Relaxed structures: Sn2GeSiO8

In Sn2GeSiO8, every Sn atom was replaced by Zr, Hf or Pb. Each began in the structure of Sn2GeSiO8, and the atoms and the lattice relaxed within its symmetry.

Zr2GeSiO8 (Pmmm), unstable to distortion according to a learned potential, relaxed in PBE (VASP):
{"group": "Pmmm", "cell": {"a": 3.039, "b": 6.503, "c": 6.686}, "sites": [["Ge", "1a", 0, 0, 0], ["O", "2m", 0, 0.2885, 0], ["O", "2n", 0, 0.2209, 0.5], ["O", "2s", 0.5, 0, 0.1848], ["O", "2t", 0.5, 0.5, 0.3235], ["Si", "1g", 0, 0.5, 0.5], ["Zr", "1d", 0.5, 0, 0.5], ["Zr", "1f", 0.5, 0.5, 0]]}

Pb2GeSiO8 (Pmmm), held on the lattice of Sn2GeSiO8, relaxed in PBE (VASP):
{"group": "Pmmm", "cell": {"a": 3.035, "b": 6.424, "c": 6.579}, "sites": [["Ge", "1a", 0, 0, 0], ["O", "2m", 0, 0.2804, 0], ["O", "2n", 0, 0.2301, 0.5], ["O", "2s", 0.5, 0, 0.1792], ["O", "2t", 0.5, 0.5, 0.3291], ["Pb", "1d", 0.5, 0, 0.5], ["Pb", "1f", 0.5, 0.5, 0], ["Si", "1g", 0, 0.5, 0.5]]}
